Crystal record: Er2Mn13Fe4 (R3m)

The starting structure is that of Nd2Fe4Co13 (R3m), with Nd replaced by Er, and Co replaced by Mn.

VASP relaxed the atoms and the lattice in PBE, with PBE PAW potentials (Mn_pv, Fe_pv, Er_3), a 520 eV cutoff, Gaussian smearing of 0.1 eV and 4×4×4 k-points along the computed cell's own vectors. The spins are collinear and spin–orbit coupling is left out, so no moment has an orbital part. An atom's moment is the part within a sphere round it, so the atoms' moments needn't add up to the cell's. In a test, such moments on V to Ni lay typically 0.2 to 0.4 μB from measured ordered moments. In a test, a search of spin orders like the one below ended with antiparallel spins for three in four known antiferromagnets, and with parallel ones for seven in eight ferromagnets.

Computing times, on virtual CPUs of a shared Intel Xeon server
Method | k-points | Work | Runs | Total CPU time
PBE (VASP) | 4×4×4 | 1 cell of 19 atoms, relaxed | 9 | 20 h
A total includes any relaxation, mostly from another method's geometry, and further runs for band edges, spin states, other properties or references, whose cells and meshes can differ.

The 4f electrons of Er are frozen in the core, as in Er³⁺, so no computed moment includes theirs. By Hund's rules the free ion has 9 μB, from spin and orbit together, and a crystal's field can lower that. The PBE formation energy is against the pure elements, each relaxed by the same method, and has no fitted corrections. In a test on known compounds, such values lay typically 0.05 eV per atom from measured enthalpies, and over 0.18 in one case of ten. It doesn't show whether the crystal is stable against other compounds.

The crystal is trigonal (R3m). Its 19-atom cell in extended XYZ format, in Å:
19
Lattice="4.2836 2.4731 3.9005 -4.2836 2.4731 3.9005 0 -4.9463 3.9005" pbc="T T T"
Mn -3.101 -0.428 7.793
Mn 1.18 2.899 7.793
Mn 1.921 -2.471 7.793
Mn 3.101 -0.428 7.793
Mn -1.921 -2.471 7.793
Mn -1.18 2.899 7.793
Mn 2.221 -1.282 5.539
Mn -2.221 -1.282 5.539
Mn 0 2.564 5.539
Mn -2.227 1.286 6.17
Mn 2.227 1.286 6.17
Mn 0 -2.571 6.17
Mn 0 0 1.19
Fe 2.126 -1.228 9.745
Fe -2.126 -1.228 9.745
Fe 0 2.455 9.745
Fe 0 0 10.526
Er 0 0 4.142
Er 0 0 7.59

Spin moments in μB, without the 4f electrons of Er, in the same order of atoms:
PBE: −1.10 −1.10 −1.10 −1.10 −1.10 −1.10 2.42 2.42 2.42 2.41 2.41 2.41 −2.54 0.07 0.07 0.07 −1.94 −0.13 −0.12

Property | Method and value
Net spin moment of the 19-atom cell, without the 4f electrons of Er | PBE gives 3.49 μB
Formation energy | PBE gives 0.007 eV/atom
Volume | PBE gives 13.05 Å³ per atom

In PBE the state given has antiparallel spins that don't cancel, and no gap or one of under 0.1 eV. Its spins started with sizes of 4 μB on Mn and 3 μB on Fe. The crystal was first relaxed from a start with parallel spins, and two other patterns of signs were then tried at that geometry. The first state is the one given. The nearest other had antiparallel spins that don't cancel, with a net moment of 9.17 μB for this cell, and lay 43 meV per atom of Fe or Mn above it. An order that wasn't tried may lie lower. The relaxation kept the symmetry of the atoms and their starting spins. Any distortions of under 0.02 Å were then averaged out.